Co3NiSb6As6 (R-3)

The starting structure is that of Co3NiSb12 (R-3), with the Sb on one of its sites replaced by As.

VASP relaxed the atoms and the lattice in PBE, with PBE PAW potentials (Co, Ni_pv, As, Sb), a 520 eV cutoff, Gaussian smearing of 0.1 eV and 4×4×4 k-points along the computed cell's own vectors. The spins are collinear and spin–orbit coupling is left out, so no moment has an orbital part. An atom's moment is the part within a sphere round it, so the atoms' moments needn't add up to the cell's.

Computing times, on virtual CPUs of a shared Intel Xeon server
Method | k-points | Work | Runs | Total CPU time
PBE (VASP) | 4×4×4 | 1 cell of 16 atoms, relaxed | 4 | 68 min
A total includes any relaxation, mostly from another method's geometry, and further runs for band edges, spin states, other properties or references, whose cells and meshes can differ.

The PBE formation energy is against the pure elements, each relaxed by the same method, and has no fitted corrections. In a test on known compounds, such values lay typically 0.05 eV per atom from measured enthalpies, and over 0.18 in one case of ten. It doesn't show whether the crystal is stable against other compounds.

The crystal is trigonal, R-3 (No. 148, hexagonal axes), with a = 12.308 Å, c = 7.618 Å. These and the sites are of the conventional cell, and the computed one has 16 atoms.

Element | Site | Position | Spin moment in PBE (μB)
Co | 9d | 0, 1/2, 1/2 | 0.00
Ni | 3b | 0, 0, 1/2 | 0.00
As | 18f | 0.4979, 0.1622, 0.0029 | 0.00
Sb | 18f | 0.0645, 0.2765, 0.1282 | 0.00

Property | Method and value
Net spin moment of the 16-atom cell | PBE gives 0.00 μB
Formation energy | PBE gives −0.200 eV/atom
Volume | PBE gives 20.82 Å³ per atom

In PBE the state given has no atom with a moment of 0.1 μB or more, and no gap or one of under 0.1 eV. Its spins started with sizes of 2.5 μB on Co and 1.5 μB on Ni. The crystal was first relaxed from a start with parallel spins, and two other patterns of signs were then tried at that geometry. Both ended with much the same moments as the first. An order that wasn't tried may lie lower. The relaxation kept the symmetry of the atoms and their starting spins. Any distortions of under 0.02 Å were then averaged out.